Relaxed structures: YSc2InN4

One point defect at a time was put into YSc2InN4: Y-on-Sc antisite (site 1 of 2); Y vacancy; In-on-Y antisite. The perfect cell has 32 atoms. Its lattice was held, and the atoms relaxed.

YSc2InN4 (R3m), relaxed in PBEsol (VASP):
{"group": "R3m", "cell": {"a": 3.282, "c": 31.64}, "sites": [["In", "3a", 0, 0, 0.248], ["N", "3a", 0, 0, 0.1257], ["N", "3a", 0, 0, 0.3786], ["N", "3a", 0, 0, 0.6233], ["N", "3a", 0, 0, 0.8712], ["Sc", "3a", 0, 0, 0.4999], ["Sc", "3a", 0, 0, 0.7528], ["Y", "3a", 0, 0, 0.0005]]}

A neutral Y-on-Sc antisite (site 1 of 2) in YSc2InN4 (R3m), 32-atom cell, relaxed in PBEsol (VASP):
{"group": "R3m", "cell": {"a": 6.564, "c": 31.64}, "sites": [["In", "3a", 0, 0, 0.7517], ["In", "9b", 0.0022, 0.5011, 0.7515], ["N", "3a", 0, 0, 0.1286], ["N", "3a", 0, 0, 0.3767], ["N", "3a", 0, 0, 0.6215], ["N", "3a", 0, 0, 0.8746], ["N", "9b", 0.0015, 0.5008, 0.6217], ["N", "9b", 0.0078, 0.5039, 0.8752], ["N", "9b", 0.167, 0.334, 0.7096], ["N", "9b", 0.1717, 0.3433, 0.4608], ["Sc", "3a", 0, 0, 0.2475], ["Sc", "9b", 0.1669, 0.3338, 0.8337], ["Sc", "9b", 0.1679, 0.3358, 0.5814], ["Y", "3a", 0, 0, 0.4993], ["Y", "3a", 0, 0, 0.9996], ["Y", "9b", 0.1667, 0.3334, 0.333]]}

A neutral Y vacancy in YSc2InN4 (R3m), 32-atom cell, spin-polarized, relaxed in PBEsol (VASP):
{"group": "R3m", "cell": {"a": 6.564, "c": 31.64}, "sites": [["In", "3a", 0, 0, 0.7542], ["In", "9b", 0.0065, 0.5033, 0.75], ["N", "3a", 0, 0, 0.1293], ["N", "3a", 0, 0, 0.3761], ["N", "3a", 0, 0, 0.6215], ["N", "3a", 0, 0, 0.8747], ["N", "9b", 0.0016, 0.5008, 0.1296], ["N", "9b", 0.0138, 0.5069, 0.3795], ["N", "9b", 0.1678, 0.3357, 0.2065], ["N", "9b", 0.1749, 0.3498, 0.9509], ["Sc", "3a", 0, 0, 0.2469], ["Sc", "3a", 0, 0, 0.5009], ["Sc", "9b", 0.1669, 0.3338, 0.8337], ["Sc", "9b", 0.1708, 0.3415, 0.5828], ["Y", "9b", 0.0009, 0.5005, 0.9994]]}

A neutral In-on-Y antisite in YSc2InN4 (R3m), 32-atom cell, relaxed in PBEsol (VASP):
{"group": "R3m", "cell": {"a": 6.564, "c": 31.64}, "sites": [["In", "3a", 0, 0, 0.7532], ["In", "3a", 0, 0, 0.9967], ["In", "9b", 0.002, 0.501, 0.7518], ["N", "3a", 0, 0, 0.1296], ["N", "3a", 0, 0, 0.3764], ["N", "3a", 0, 0, 0.622], ["N", "3a", 0, 0, 0.8749], ["N", "9b", 0.1672, 0.3343, 0.4619], ["N", "9b", 0.1672, 0.3345, 0.2075], ["N", "9b", 0.1684, 0.3368, 0.954], ["N", "9b", 0.1696, 0.3393, 0.7102], ["Sc", "3a", 0, 0, 0.2477], ["Sc", "3a", 0, 0, 0.5002], ["Sc", "9b", 0.1671, 0.3342, 0.5808], ["Sc", "9b", 0.1674, 0.3348, 0.8336], ["Y", "9b", 0.1668, 0.3335, 0.3333]]}
